Relaxed structures: CsHSO4

In CsHSO4, every Cs atom was replaced by K or Rb. Each began in the structure of CsHSO4, and the atoms and the lattice relaxed within its symmetry.

KHSO4 (P21/c), relaxed in PBEsol (VASP):
{"group": "P2_1/c", "cell": {"a": 7.493, "b": 6.179, "c": 10.452, "beta": 124.62}, "sites": [["H", "4e", 0.0545, 0.0499, 0.8012], ["K", "4e", 0.2944, 0.16, 0.6319], ["O", "4e", 0.0793, 0.61, 0.8622], ["O", "4e", 0.1627, 0.5049, 0.4169], ["O", "4e", 0.3072, 0.7132, 0.2959], ["O", "4e", 0.4397, 0.7266, 0.0691], ["S", "4e", 0.2572, 0.7291, 0.4114]]}

RbHSO4 (P21/c), held on the lattice of CsHSO4, relaxed in PBEsol (VASP):
{"group": "P2_1/c", "cell": {"a": 8.176, "b": 5.786, "c": 11.022, "beta": 119.73}, "sites": [["H", "4e", 0.0412, 0.0393, 0.7859], ["O", "4e", 0.0885, 0.5854, 0.864], ["O", "4e", 0.1405, 0.0044, 0.8909], ["O", "4e", 0.3166, 0.7361, 0.3111], ["O", "4e", 0.3771, 0.7457, 0.0536], ["Rb", "4e", 0.2976, 0.2054, 0.6487], ["S", "4e", 0.24, 0.7366, 0.4058]]}
